Hexagonal Co2Au2InSb from first principles

The starting structure is that of Ni2Ge (P6_3/mmc), with Ni replaced by equal parts of Co and Au and Ge replaced by equal parts of In and Sb in one ordered arrangement.

Structure relaxed by PBEsol in the program GPAW. Also run on that structure: r2SCAN (GPAW) and rMGGAC (VASP). Relaxed separately: the machine-learned potential SevenNet-l3i5.

Computing times, on virtual CPUs of a shared Intel Xeon server
Method | k-points | One run
PBEsol (GPAW) | 9×9×7 | 2.1 min on 8 CPUs
r2SCAN (GPAW) | 9×9×7 | 6.4 min on 8 CPUs
rMGGAC (VASP) | 9×9×7 | not given
RPA@PBEsol (VASP) | n/a | not given
SevenNet-l3i5 | n/a | under 1 s on 1 CPU
PBEsol+DMFT (w2dynamics) | 14×14×10 | not given
One run is the wall time to compute the 6-atom cell from scratch, at fixed geometry with those k-points, plus any analysis of its bands, orbitals and charges, which differs between methods. The RPA's time for a cell covers about twenty starts of its program, on the primitive cell and several k-meshes, which count as one run. DMFT's k-points and times are for primitive cells, which can have fewer atoms, and one run covers its bands and all the iterations of its loop.

A machine-learned potential finds that this structure, once disturbed, distorts and gains at least 39 meV per atom. rMGGAC is the meta-GGA MGGAC with a revised correlation, which also depends on the kinetic energy density. The density of states is a broadened average over interpolated bands, and can be 20% or more from the value at the Fermi level itself. The spins were started parallel, and another order may lie lower.

Formation energy (eV/atom): PBEsol gives 0.149, SevenNet-l3i5 gives 0.181
Spin moment per atom (μB): PBEsol gives 0.16, r2SCAN gives 0.29, rMGGAC gives 0.29
Volume per atom (Å³): PBEsol gives 15.92, SevenNet-l3i5 gives 16.68
Density of states at E_F (states/eV per atom): PBEsol gives 0.82, r2SCAN gives 0.78, rMGGAC gives 0.80

It has no band gap in PBEsol, and the states at the Fermi level are mainly Co d. The hybrid HSE06 in the program VASP has no result, as it failed a test of convergence. Dynamical mean-field theory (PBEsol+DMFT in w2dynamics; U = 7.3 eV and J = 0.88 eV on Co d; a static U of 2 eV on Sb p) describes the paramagnet at 600 K. Such results depend on U and J, and some true Mott insulators stay metals. The paramagnet is a Fermi liquid. It has a mass enhancement of 1.7 and no large unscreened d moment.

At 0 K, SevenNet-l3i5 finds it unstable, with imaginary vibration at the zone centre (down to 104i cm⁻¹). In PBEsol it is unstable against its elements. The RPA's numerical error is about 5 meV per atom in a crystal with a clear gap and 15 in one without (40 in a magnetic metal), or at times three times that, so it doesn't resolve smaller differences. Its formation energies count from magnetic elements whose own energies can be 0.1 to 0.2 eV per atom off. In RPA@PBEsol (VASP), at the PBEsol geometry and so with some strain energy, this crystal's formation energy from the elements is 0.173 eV/atom.

The crystal is hexagonal (P-6m2). Its primitive cell in extended XYZ format, in Å:
6
Lattice="4.4321 0 0 -2.2161 3.8383 0 0 0 5.6141" pbc="T T T"
Co 2.216 1.279 0
Co 0 2.559 2.807
In 0 2.559 0
Sb 2.216 1.279 2.807
Au 0 0 4.234
Au 0 0 1.38